Relaxed structures: Rh3Al

In Rh3Al, one Al atom in 8 was replaced by Ge, Hg or Pb. All runs used one cell of 32 atoms, in which the atoms and the lattice relaxed.

Rh3Al (I4/mmm), relaxed in r2SCAN:
{"group": "I4/mmm", "cell": {"a": 3.834, "c": 7.434}, "sites": [["Al", "2b", 0, 0, 0.5], ["Rh", "2a", 0, 0, 0], ["Rh", "4d", 0, 0.5, 0.25]]}

Rh3Al (I4/mmm), relaxed in PBEsol:
{"group": "I4/mmm", "cell": {"a": 3.816, "c": 7.417}, "sites": [["Al", "2b", 0, 0, 0.5], ["Rh", "2a", 0, 0, 0], ["Rh", "4d", 0, 0.5, 0.25]]}

Rh3Al (I4/mmm), relaxed in r2SCAN+rVV10:
{"group": "I4/mmm", "cell": {"a": 3.825, "c": 7.408}, "sites": [["Al", "2b", 0, 0, 0.5], ["Rh", "2a", 0, 0, 0], ["Rh", "4d", 0, 0.5, 0.25]]}

Rh3Al (I4/mmm), relaxed in HSE06:
{"group": "I4/mmm", "cell": {"a": 3.836, "c": 7.333}, "sites": [["Al", "2b", 0, 0, 0.5], ["Rh", "2a", 0, 0, 0], ["Rh", "4d", 0, 0.5, 0.25]]}

Ge substituting for Al in Rh3Al (I4/mmm), 1 in 8, relaxed in r2SCAN:
{"group": "I4/mmm", "cell": {"a": 7.688, "c": 14.816}, "sites": [["Al", "2a", 0, 0, 0], ["Al", "4c", 0, 0.5, 0], ["Al", "8f", 0.25, 0.25, 0.25], ["Ge", "2b", 0, 0, 0.5], ["Rh", "4d", 0, 0.5, 0.25], ["Rh", "4e", 0, 0, 0.2514], ["Rh", "8h", 0.2454, 0.2454, 0], ["Rh", "16n", 0, 0.2496, 0.1263], ["Rh", "16n", 0, 0.2504, 0.3766]]}

Ge substituting for Al in Rh3Al (I4/mmm), 1 in 8, relaxed in PBEsol:
{"group": "I4/mmm", "cell": {"a": 7.646, "c": 14.792}, "sites": [["Al", "2a", 0, 0, 0], ["Al", "4c", 0, 0.5, 0], ["Al", "8f", 0.25, 0.25, 0.25], ["Ge", "2b", 0, 0, 0.5], ["Rh", "4d", 0, 0.5, 0.25], ["Rh", "4e", 0, 0, 0.2512], ["Rh", "8h", 0.2461, 0.2461, 0], ["Rh", "16n", 0, 0.2497, 0.1261], ["Rh", "16n", 0, 0.2503, 0.3764]]}

Ge substituting for Al in Rh3Al (I4/mmm), 1 in 8, relaxed in r2SCAN+rVV10:
{"group": "I4/mmm", "cell": {"a": 7.667, "c": 14.767}, "sites": [["Al", "2a", 0, 0, 0], ["Al", "4c", 0, 0.5, 0], ["Al", "8f", 0.25, 0.25, 0.25], ["Ge", "2b", 0, 0, 0.5], ["Rh", "4d", 0, 0.5, 0.25], ["Rh", "4e", 0, 0, 0.2515], ["Rh", "8h", 0.2455, 0.2455, 0], ["Rh", "16n", 0, 0.2496, 0.1263], ["Rh", "16n", 0, 0.2504, 0.3767]]}

Ge substituting for Al in Rh3Al (I4/mmm), 1 in 8, relaxed in HSE06:
{"group": "I4/mmm", "cell": {"a": 7.694, "c": 14.605}, "sites": [["Al", "2a", 0, 0, 0], ["Al", "4c", 0, 0.5, 0], ["Al", "8f", 0.25, 0.25, 0.25], ["Ge", "2b", 0, 0, 0.5], ["Rh", "4d", 0, 0.5, 0.25], ["Rh", "4e", 0, 0, 0.2516], ["Rh", "8h", 0.2449, 0.2449, 0], ["Rh", "16n", 0, 0.2497, 0.1264], ["Rh", "16n", 0, 0.2503, 0.3769]]}

Hg substituting for Al in Rh3Al (I4/mmm), 1 in 8, relaxed in r2SCAN:
{"group": "I4/mmm", "cell": {"a": 7.69, "c": 14.992}, "sites": [["Al", "2a", 0, 0, 0], ["Al", "4c", 0, 0.5, 0], ["Al", "8f", 0.25, 0.25, 0.25], ["Hg", "2b", 0, 0, 0.5], ["Rh", "4d", 0, 0.5, 0.25], ["Rh", "4e", 0, 0, 0.2506], ["Rh", "8h", 0.2433, 0.2433, 0], ["Rh", "16n", 0, 0.2487, 0.126], ["Rh", "16n", 0, 0.2552, 0.3718]]}

Hg substituting for Al in Rh3Al (I4/mmm), 1 in 8, relaxed in PBEsol:
{"group": "I4/mmm", "cell": {"a": 7.651, "c": 14.947}, "sites": [["Al", "2a", 0, 0, 0], ["Al", "4c", 0, 0.5, 0], ["Al", "8f", 0.25, 0.25, 0.25], ["Hg", "2b", 0, 0, 0.5], ["Rh", "4d", 0, 0.5, 0.25], ["Rh", "4e", 0, 0, 0.2505], ["Rh", "8h", 0.2439, 0.2439, 0], ["Rh", "16n", 0, 0.2488, 0.1259], ["Rh", "16n", 0, 0.2548, 0.3721]]}

Hg substituting for Al in Rh3Al (I4/mmm), 1 in 8, relaxed in r2SCAN+rVV10:
{"group": "I4/mmm", "cell": {"a": 7.669, "c": 14.94}, "sites": [["Al", "2a", 0, 0, 0], ["Al", "4c", 0, 0.5, 0], ["Al", "8f", 0.25, 0.25, 0.25], ["Hg", "2b", 0, 0, 0.5], ["Rh", "4d", 0, 0.5, 0.25], ["Rh", "4e", 0, 0, 0.2506], ["Rh", "8h", 0.2435, 0.2435, 0], ["Rh", "16n", 0, 0.2488, 0.126], ["Rh", "16n", 0, 0.255, 0.3719]]}

Hg substituting for Al in Rh3Al (I4/mmm), 1 in 8, relaxed in HSE06:
{"group": "I4/mmm", "cell": {"a": 7.688, "c": 14.813}, "sites": [["Al", "2a", 0, 0, 0], ["Al", "4c", 0, 0.5, 0], ["Al", "8f", 0.25, 0.25, 0.25], ["Hg", "2b", 0, 0, 0.5], ["Rh", "4d", 0, 0.5, 0.25], ["Rh", "4e", 0, 0, 0.2506], ["Rh", "8h", 0.2434, 0.2434, 0], ["Rh", "16n", 0, 0.2485, 0.1258], ["Rh", "16n", 0, 0.2554, 0.3717]]}

Pb substituting for Al in Rh3Al (I4/mmm), 1 in 8, relaxed in r2SCAN:
{"group": "I4/mmm", "cell": {"a": 7.727, "c": 14.941}, "sites": [["Al", "2a", 0, 0, 0], ["Al", "4c", 0, 0.5, 0], ["Al", "8f", 0.25, 0.25, 0.25], ["Pb", "2b", 0, 0, 0.5], ["Rh", "4d", 0, 0.5, 0.25], ["Rh", "4e", 0, 0, 0.251], ["Rh", "8h", 0.2407, 0.2407, 0], ["Rh", "16n", 0, 0.2486, 0.1268], ["Rh", "16n", 0, 0.2563, 0.3718]]}

Pb substituting for Al in Rh3Al (I4/mmm), 1 in 8, relaxed in PBEsol:
{"group": "I4/mmm", "cell": {"a": 7.686, "c": 14.907}, "sites": [["Al", "2a", 0, 0, 0], ["Al", "4c", 0, 0.5, 0], ["Al", "8f", 0.25, 0.25, 0.25], ["Pb", "2b", 0, 0, 0.5], ["Rh", "4d", 0, 0.5, 0.25], ["Rh", "4e", 0, 0, 0.251], ["Rh", "8h", 0.2412, 0.2412, 0], ["Rh", "16n", 0, 0.2486, 0.1267], ["Rh", "16n", 0, 0.2561, 0.3721]]}

Pb substituting for Al in Rh3Al (I4/mmm), 1 in 8, relaxed in r2SCAN+rVV10:
{"group": "I4/mmm", "cell": {"a": 7.705, "c": 14.891}, "sites": [["Al", "2a", 0, 0, 0], ["Al", "4c", 0, 0.5, 0], ["Al", "8f", 0.25, 0.25, 0.25], ["Pb", "2b", 0, 0, 0.5], ["Rh", "4d", 0, 0.5, 0.25], ["Rh", "4e", 0, 0, 0.251], ["Rh", "8h", 0.2409, 0.2409, 0], ["Rh", "16n", 0, 0.2486, 0.1268], ["Rh", "16n", 0, 0.2562, 0.3719]]}

Pb substituting for Al in Rh3Al (I4/mmm), 1 in 8, relaxed in HSE06:
{"group": "I4/mmm", "cell": {"a": 7.734, "c": 14.723}, "sites": [["Al", "2a", 0, 0, 0], ["Al", "4c", 0, 0.5, 0], ["Al", "8f", 0.25, 0.25, 0.25], ["Pb", "2b", 0, 0, 0.5], ["Rh", "4d", 0, 0.5, 0.25], ["Rh", "4e", 0, 0, 0.251], ["Rh", "8h", 0.2409, 0.2409, 0], ["Rh", "16n", 0, 0.2487, 0.1264], ["Rh", "16n", 0, 0.2564, 0.3721]]}
